Relaxed structures: GeC

Films of GeC with (001) faces were cut to different thicknesses. Each has the bulk's composition, and bare surfaces. The in-plane lattice was held at the bulk's, and all atoms relaxed.

The (001) surface of GeC (Fm-3m), 6.5 Å film, relaxed in r2SCAN (VASP):
6
Lattice="3.0727 0 0 0 3.0727 0 0 0 17.3396" pbc="T T F"
C 0 0 6.53
Ge 1.536 1.536 6.528
Ge 0 0 8.67
C 1.536 1.536 8.67
C 0 0 10.81
Ge 1.536 1.536 10.812

The (001) surface of GeC (Fm-3m), 10.8 Å film, relaxed in r2SCAN (VASP):
10
Lattice="3.0727 0 0 0 3.0727 0 0 0 21.6791" pbc="T T F"
Ge 1.536 1.536 6.543
C 0 0 6.559
Ge 0 0 8.684
C 1.536 1.536 8.708
C 0 0 10.84
Ge 1.536 1.536 10.84
Ge 0 0 12.995
C 1.536 1.536 12.971
C 0 0 15.12
Ge 1.536 1.536 15.136

The (001) surface of GeC (Fm-3m), 10.8 Å film, relaxed in PBEsol (GPAW):
10
Lattice="3.0682 0 0 0 3.0682 0 0 0 21.6791" pbc="T T F"
C 0 0 6.548
Ge 1.534 1.534 6.539
Ge 0 0 8.68
C 1.534 1.534 8.706
C 0 0 10.84
Ge 1.534 1.534 10.84
Ge 0 0 12.999
C 1.534 1.534 12.973
C 0 0 15.131
Ge 1.534 1.534 15.14

The (001) surface of GeC (Fm-3m), 15.2 Å film, relaxed in r2SCAN (VASP):
14
Lattice="3.0727 0 0 0 3.0727 0 0 0 26.0187" pbc="T T F"
C 0 0 6.518
Ge 1.536 1.536 6.513
Ge 0 0 8.645
C 1.536 1.536 8.671
C 0 0 10.845
Ge 1.536 1.536 10.834
Ge 0 0 13.009
C 1.536 1.536 13.009
C 0 0 15.174
Ge 1.536 1.536 15.185
C 1.536 1.536 17.348
Ge 0 0 17.374
C 0 0 19.501
Ge 1.536 1.536 19.506

The (001) surface of GeC (Fm-3m), 15.2 Å film, relaxed in PBEsol (GPAW):
14
Lattice="3.0682 0 0 0 3.0682 0 0 0 26.0187" pbc="T T F"
C 0 0 6.505
Ge 1.534 1.534 6.504
Ge 0 0 8.635
C 1.534 1.534 8.67
C 0 0 10.848
Ge 1.534 1.534 10.828
Ge 0 0 13.009
C 1.534 1.534 13.009
C 0 0 15.171
Ge 1.534 1.534 15.191
C 1.534 1.534 17.348
Ge 0 0 17.383
C 0 0 19.514
Ge 1.534 1.534 19.515

The (001) surface of GeC (Fm-3m), 19.5 Å film, relaxed in r2SCAN (VASP):
18
Lattice="3.0727 0 0 0 3.0727 0 0 0 30.3582" pbc="T T F"
C 0 0 6.529
Ge 1.536 1.536 6.521
Ge 0 0 8.648
C 1.536 1.536 8.697
Ge 1.536 1.536 10.826
C 0 0 10.857
Ge 0 0 12.988
C 1.536 1.536 12.996
C 0 0 15.179
Ge 1.536 1.536 15.179
Ge 0 0 17.37
C 1.536 1.536 17.362
C 0 0 19.501
Ge 1.536 1.536 19.532
Ge 0 0 21.711
C 1.536 1.536 21.661
C 0 0 23.829
Ge 1.536 1.536 23.837

The (001) surface of GeC (Fm-3m), 19.5 Å film, relaxed in PBEsol (GPAW):
18
Lattice="3.0682 0 0 0 3.0682 0 0 0 30.3582" pbc="T T F"
C 0 0 6.521
Ge 1.534 1.534 6.523
Ge 0 0 8.65
C 1.534 1.534 8.695
Ge 1.534 1.534 10.827
C 0 0 10.851
Ge 0 0 12.988
C 1.534 1.534 12.991
C 0 0 15.179
Ge 1.534 1.534 15.179
Ge 0 0 17.371
C 1.534 1.534 17.367
C 0 0 19.507
Ge 1.534 1.534 19.531
Ge 0 0 21.709
C 1.534 1.534 21.664
C 0 0 23.837
Ge 1.534 1.534 23.836
